Monoclinic FePtSb6 from first principles

The starting structure is a calculated one from the Alexandria database (agm005801082).

The geometry is from r2SCAN (VASP, 450 eV cutoff) under symmetry constraints. Single-point runs followed with the hybrid HSE06 (VASP). Values from PBEsol (VASP) follow a separate relaxation.

Computing times, on virtual CPUs of a shared Intel Xeon server
Method | k-points | One run
r2SCAN (VASP) | 5×5×5 | not given
r2SCAN (GPAW) | 5×5×5 | 24 min on 8 CPUs
PBEsol (VASP) | 5×5×5 | not given
TPSSh (VASP) | 3×3×3 | not given
HSE06 (VASP) | 3×3×3 | not given
One run is the wall time to compute the 16-atom cell from scratch, at fixed geometry with those k-points, plus any analysis of its bands, orbitals and charges, which differs between methods.

The properties listed below are for a state with no moment on Fe. Spin-orbit coupling is left out of the properties listed below, though the crystal holds Pt and Sb.

The crystal is monoclinic (C2/m). Its primitive cell in extended XYZ format, in Å:
16
Lattice="6.5244 -4.6115 -0.001 6.5244 4.6115 -0.001 -6.5184 0 6.5498" pbc="T T T"
Fe 3.262 2.306 0
Fe 3.262 -2.306 0
Sb 0.006 0 1.976
Sb 6.525 0 4.572
Sb 2.182 0 0.094
Sb 4.348 0 6.454
Sb 1.129 -1.439 5.552
Sb 5.402 1.439 0.996
Sb 5.402 -1.439 0.996
Sb 1.129 1.439 5.552
Sb 4.213 -3.11 4.357
Sb 2.318 3.11 2.191
Sb 2.318 -3.11 2.191
Sb 4.213 3.11 4.357
Pt 0.003 2.306 3.274
Pt 0.003 -2.306 3.274

Fe has 6 Sb at 2.51 to 2.55 Å.

Band gap (eV): r2SCAN gives 0.23, HSE06 gives 0.38, PBEsol gives 0.09
Formation energy (eV/atom): r2SCAN gives −0.217, PBEsol gives −0.274
Volume per atom (Å³): r2SCAN gives 24.63, PBEsol gives 24.14

The r2SCAN gap is so narrow that the bands may be crossed or inverted.

A sample of this composition has been made, with a cell that fits Im-3 (Fleurial et al., 1997).

At 0 K, the machine-learned potential PET-OMat-S finds no imaginary vibration in a supercell of 64 atoms.